Relaxed structures: Hf3Ru3BiAsP

Hydrostatic pressure was applied to Hf3Ru3BiAsP. The atoms and the lattice relaxed at each pressure.

Hf3Ru3BiAsP (P-6), at 2.5 GPa, relaxed in PBEsol (VASP):
{"group": "P-6", "cell": {"a": 6.64, "c": 3.876}, "sites": [["As", "1d", "1/3", "2/3", 0.5], ["Bi", "1e", "2/3", "1/3", 0], ["Hf", "3k", 0.2953, 0.2396, 0.5], ["P", "1a", 0, 0, 0], ["Ru", "3j", 0.1058, 0.4042, 0]]}

Hf3Ru3BiAsP (P-6), at 5 GPa, relaxed in PBEsol (VASP):
{"group": "P-6", "cell": {"a": 6.612, "c": 3.86}, "sites": [["As", "1d", "1/3", "2/3", 0.5], ["Bi", "1e", "2/3", "1/3", 0], ["Hf", "3k", 0.2962, 0.2396, 0.5], ["P", "1a", 0, 0, 0], ["Ru", "3j", 0.1055, 0.4047, 0]]}

Hf3Ru3BiAsP (P-6), at 10 GPa, relaxed in PBEsol (VASP):
{"group": "P-6", "cell": {"a": 6.562, "c": 3.831}, "sites": [["As", "1d", "1/3", "2/3", 0.5], ["Bi", "1e", "2/3", "1/3", 0], ["Hf", "3k", 0.2976, 0.2395, 0.5], ["P", "1a", 0, 0, 0], ["Ru", "3j", 0.1049, 0.4056, 0]]}
